Relaxed structures: TeSe

Films of TeSe with (110) faces were cut to different thicknesses. Each has the bulk's composition, and bare surfaces. Indices refer to the conventional cell of the ordered crystal (P4/mmm). On the cubic axes of the simpler crystal in which Se and Te aren't told apart, (110) is of the type {100}. The in-plane lattice was held at the bulk's, and all atoms relaxed.

TeSe (P4/mmm), relaxed in PBEsol (Quantum ESPRESSO):
{"group": "P4/mmm", "cell": {"a": 4.118, "c": 3.119}, "sites": [["Se", "1d", 0.5, 0.5, 0.5], ["Te", "1b", 0, 0, 0.5]]}

The (110) surface of TeSe (P4/mmm), 8.6 Å film, relaxed in PBEsol (Quantum ESPRESSO):
6
Lattice="5.824 0 0 0 3.1187 0 0 0 18.7375" pbc="T T F"
Te 1.456 1.559 6.569
Se 4.368 1.559 6.608
Se 1.456 1.559 9.369
Te 4.368 1.559 9.369
Se 4.368 1.559 12.129
Te 1.456 1.559 12.168

The (110) surface of TeSe (P4/mmm), 11.5 Å film, relaxed in PBEsol (Quantum ESPRESSO):
8
Lattice="5.824 0 0 0 3.1187 0 0 0 21.6062" pbc="T T F"
Te 1.456 1.559 6.397
Se 4.368 1.559 6.563
Se 1.456 1.559 9.393
Te 4.368 1.559 9.407
Te 1.456 1.559 12.199
Se 4.368 1.559 12.214
Se 1.456 1.559 15.043
Te 4.368 1.559 15.209

The (110) surface of TeSe (P4/mmm), 14.3 Å film, relaxed in PBEsol (Quantum ESPRESSO):
10
Lattice="5.824 0 0 0 3.1187 0 0 0 24.4749" pbc="T T F"
Te 1.456 1.559 6.406
Se 4.368 1.559 6.591
Se 1.456 1.559 9.339
Te 4.368 1.559 9.302
Te 1.456 1.559 12.237
Se 4.368 1.559 12.237
Se 1.456 1.559 15.136
Te 4.368 1.559 15.173
Se 4.368 1.559 17.884
Te 1.456 1.559 18.069

The (110) surface of TeSe (P4/mmm), 17.2 Å film, relaxed in PBEsol (Quantum ESPRESSO):
12
Lattice="5.824 0 0 0 3.1187 0 0 0 27.3436" pbc="T T F"
Te 1.456 1.559 6.411
Se 4.368 1.559 6.556
Se 1.456 1.559 9.294
Te 4.368 1.559 9.308
Te 1.456 1.559 12.128
Se 4.368 1.559 12.18
Se 1.456 1.559 15.164
Te 4.368 1.559 15.216
Te 1.456 1.559 18.035
Se 4.368 1.559 18.049
Se 1.456 1.559 20.788
Te 4.368 1.559 20.933
